Relaxed structures: CrGaV2O8

In CrGaV2O8, a fraction x of the V atoms was replaced by Nb. Every composition used one cell of 12 atoms with 2 of these sites, and the atoms and the lattice relaxed.

CrGaV2O8 (C2/m), spin-polarized, relaxed in HSE06:
{"group": "C2/m", "cell": {"a": 8.243, "b": 5.543, "c": 6.062, "beta": 90.02}, "sites": [["Cr", "2c", 0, 0, 0.5], ["Ga", "2a", 0, 0, 0], ["O", "4i", 0.2356, 0, 0.4653], ["O", "4i", 0.2371, 0, 0.0338], ["O", "8j", 0.0239, 0.2337, 0.75], ["V", "4i", 0.1446, 0.5, 0.7497]]}

CrGaNbVO8 (Cm), spin-polarized, relaxed in PBEsol:
{"group": "Cm", "cell": {"a": 8.381, "b": 5.659, "c": 6.035, "beta": 90.34}, "sites": [["Cr", "2a", 0.0007, 0, 0.4956], ["Ga", "2a", 0.4984, 0.5, 0.0055], ["Nb", "2a", 0.1452, 0.5, 0.7461], ["O", "2a", 0.2327, 0, 0.4678], ["O", "2a", 0.2348, 0, 0.0319], ["O", "2a", 0.2697, 0.5, 0.9871], ["O", "2a", 0.2753, 0.5, 0.512], ["O", "4b", 0.0152, 0.2229, 0.7476], ["O", "4b", 0.479, 0.2611, 0.2533], ["V", "2a", 0.355, 0, 0.2521]]}

CrGaNbVO8 (Cm), spin-polarized, relaxed in r2SCAN:
{"group": "Cm", "cell": {"a": 8.387, "b": 5.677, "c": 6.045, "beta": 90.22}, "sites": [["Cr", "2a", 0, 0, 0.4957], ["Ga", "2a", 0.498, 0.5, 0.0047], ["Nb", "2a", 0.1446, 0.5, 0.7481], ["O", "2a", 0.234, 0, 0.033], ["O", "2a", 0.2366, 0, 0.469], ["O", "2a", 0.2703, 0.5, 0.987], ["O", "2a", 0.2726, 0.5, 0.5122], ["O", "4b", 0.0152, 0.2231, 0.7496], ["O", "4b", 0.479, 0.2602, 0.2502], ["V", "2a", 0.3554, 0, 0.2508]]}

CrGaNb2O8 (C2/m), spin-polarized, relaxed in PBEsol:
{"group": "C2/m", "cell": {"a": 8.657, "b": 5.708, "c": 6.049, "beta": 90.39}, "sites": [["Cr", "2c", 0, 0, 0.5], ["Ga", "2a", 0, 0, 0], ["Nb", "4i", 0.1498, 0.5, 0.7463], ["O", "4i", 0.2226, 0, 0.4858], ["O", "4i", 0.2241, 0, 0.0172], ["O", "8j", 0.0168, 0.2301, 0.7474]]}

CrGaNb2O8 (C2/m), spin-polarized, relaxed in r2SCAN:
{"group": "C2/m", "cell": {"a": 8.673, "b": 5.728, "c": 6.053, "beta": 90.27}, "sites": [["Cr", "2c", 0, 0, 0.5], ["Ga", "2a", 0, 0, 0], ["Nb", "4i", 0.1496, 0.5, 0.748], ["O", "4i", 0.223, 0, 0.0176], ["O", "4i", 0.2247, 0, 0.4859], ["O", "8j", 0.0168, 0.2307, 0.7494]]}
